Orthorhombic Ru2Rh3MoAl6 from first principles

Ru2Rh3MoAl6 was modelled from Ru2Rh3CoAl6 (Pmmm; itself made from RuAl by substitution) by replacing Co by Mo.

PBE: plane-wave DFT (our DFT code), gave the structure
MACE-MPA-0: machine-learned potential, relaxed for itself
r2SCAN: meta-GGA DFT (our DFT code), relaxed for itself
PBEsol: plane-wave DFT (VASP), relaxed for itself

Computing times, on virtual CPUs of a shared Intel Xeon (Granite Rapids) server
Method | k-points | One run
PBE (our DFT code) | 10×8×3 | 2 min on 1 CPU
PBEsol (VASP) | 10×8×3 | not given
r2SCAN (our DFT code) | 10×8×3 | 88 s on 1 CPU
MACE-MPA-0 | n/a | under 1 s on 1 CPU
One run is the wall time to compute the 12-atom cell from scratch, at fixed geometry with those k-points, plus any analysis of its bands, orbitals and charges, which differs between methods.

A machine-learned potential finds that this structure, once disturbed, distorts and gains at least 13 meV per atom. The density of states is a broadened average over interpolated bands, and can be 20% or more from the value at the Fermi level itself.

Orthorhombic, Pmmm (No. 47), with a = 2.988 Å, b = 4.300 Å, c = 12.893 Å
Al 1a (0, 0, 0), 2r (0, 1/2, 0.1773), 2q (0, 0, 0.3350), 1g (0, 1/2, 1/2)
Mo 1f (1/2, 1/2, 0)
Ru 2t (1/2, 1/2, 0.3368)
Rh 2s (1/2, 0, 0.1679), 1d (1/2, 0, 1/2)

Formation energy (eV/atom): PBE gives −0.766, MACE-MPA-0 gives −0.790, r2SCAN gives −0.839
Volume per atom (Å³): PBE gives 13.80, MACE-MPA-0 gives 13.70, r2SCAN gives 13.51, PBEsol gives 13.43
Bulk modulus (GPa): MACE-MPA-0 gives 192
Density of states within 0.4 eV of E_F (states/eV per atom): PBE gives 0.47, r2SCAN gives 0.40, PBEsol gives 0.46
Highest phonon at Γ (cm⁻¹): PBE gives 402, MACE-MPA-0 gives 326

It has no band gap in PBE, and the states at the Fermi level are mainly Mo d, Rh d and Ru d.

At 0 K, PBE finds no imaginary vibration at the zone centre, though MACE-MPA-0 finds it unstable, with imaginary vibration in a supercell of 48 atoms (down to 45i cm⁻¹).